Relaxed structures: HfZrGe2O8

In HfZrGe2O8, every Hf atom was replaced by Ti or Nb. Each began in the structure of HfZrGe2O8, and the atoms and the lattice relaxed within its symmetry.

HfZrGe2O8 (I-4m2), relaxed in r2SCAN+rVV10 (VASP):
{"group": "I-4m2", "cell": {"a": 6.677, "c": 6.299}, "sites": [["Ge", "2b", 0, 0, 0.5], ["Ge", "2c", 0, 0.5, 0.25], ["Hf", "2d", 0, 0.5, 0.75], ["O", "8i", 0, 0.1897, 0.6938], ["O", "8i", 0, 0.3129, 0.0537], ["Zr", "2a", 0, 0, 0]]}

TiZrGe2O8 (I-4m2), relaxed in PBEsol (VASP):
{"group": "I-4m2", "cell": {"a": 6.549, "c": 6.224}, "sites": [["Ge", "2b", 0, 0, 0.5], ["Ge", "2c", 0, 0.5, 0.25], ["O", "8i", 0, 0.1947, 0.6946], ["O", "8i", 0, 0.3154, 0.0488], ["Ti", "2d", 0, 0.5, 0.75], ["Zr", "2a", 0, 0, 0]]}

TiZrGe2O8 (I-4m2), relaxed in r2SCAN+rVV10 (VASP):
{"group": "I-4m2", "cell": {"a": 6.549, "c": 6.277}, "sites": [["Ge", "2b", 0, 0, 0.5], ["Ge", "2c", 0, 0.5, 0.25], ["O", "8i", 0, 0.1959, 0.6936], ["O", "8i", 0, 0.3142, 0.0498], ["Ti", "2d", 0, 0.5, 0.75], ["Zr", "2a", 0, 0, 0]]}

TiZrGe2O8 (I-4m2), relaxed in PBE (CP2K):
{"group": "I-4m2", "cell": {"a": 6.629, "c": 6.301}, "sites": [["Ge", "2b", 0, 0, 0.5], ["Ge", "2c", 0, 0.5, 0.25], ["O", "8i", 0, 0.1939, 0.6951], ["O", "8i", 0, 0.3158, 0.0489], ["Ti", "2d", 0, 0.5, 0.75], ["Zr", "2a", 0, 0, 0]]}

NbZrGe2O8 (I-4m2), relaxed in r2SCAN+rVV10 (VASP):
{"group": "I-4m2", "cell": {"a": 6.704, "c": 6.267}, "sites": [["Ge", "2b", 0, 0, 0.5], ["Ge", "2c", 0, 0.5, 0.25], ["Nb", "2d", 0, 0.5, 0.75], ["O", "8i", 0, 0.1868, 0.6972], ["O", "8i", 0, 0.316, 0.0496], ["Zr", "2a", 0, 0, 0]]}

NbZrGe2O8 (I-4m2), relaxed in PBE (CP2K):
{"group": "I-4m2", "cell": {"a": 6.765, "c": 6.294}, "sites": [["Ge", "2b", 0, 0, 0.5], ["Ge", "2c", 0, 0.5, 0.25], ["Nb", "2d", 0, 0.5, 0.75], ["O", "8i", 0, 0.1865, 0.6983], ["O", "8i", 0, 0.3179, 0.0474], ["Zr", "2a", 0, 0, 0]]}

TiZrGe2O8 (I-4m2), held on the lattice of HfZrGe2O8, relaxed in PBEsol (VASP):
{"group": "I-4m2", "cell": {"a": 6.679, "c": 6.253}, "sites": [["Ge", "2b", 0, 0, 0.5], ["Ge", "2c", 0, 0.5, 0.25], ["O", "8i", 0, 0.1924, 0.6957], ["O", "8i", 0, 0.3166, 0.0481], ["Ti", "2d", 0, 0.5, 0.75], ["Zr", "2a", 0, 0, 0]]}

TiZrGe2O8 (I-4m2), held on the lattice of HfZrGe2O8, relaxed in r2SCAN+rVV10 (VASP):
{"group": "I-4m2", "cell": {"a": 6.681, "c": 6.3}, "sites": [["Ge", "2b", 0, 0, 0.5], ["Ge", "2c", 0, 0.5, 0.25], ["O", "8i", 0, 0.1938, 0.6944], ["O", "8i", 0, 0.3152, 0.0495], ["Ti", "2d", 0, 0.5, 0.75], ["Zr", "2a", 0, 0, 0]]}

TiZrGe2O8 (I-4m2), held on the lattice of HfZrGe2O8, relaxed in PBE (CP2K):
{"group": "I-4m2", "cell": {"a": 6.744, "c": 6.331}, "sites": [["Ge", "2b", 0, 0, 0.5], ["Ge", "2c", 0, 0.5, 0.25], ["O", "8i", 0, 0.1918, 0.6963], ["O", "8i", 0, 0.3169, 0.048], ["Ti", "2d", 0, 0.5, 0.75], ["Zr", "2a", 0, 0, 0]]}
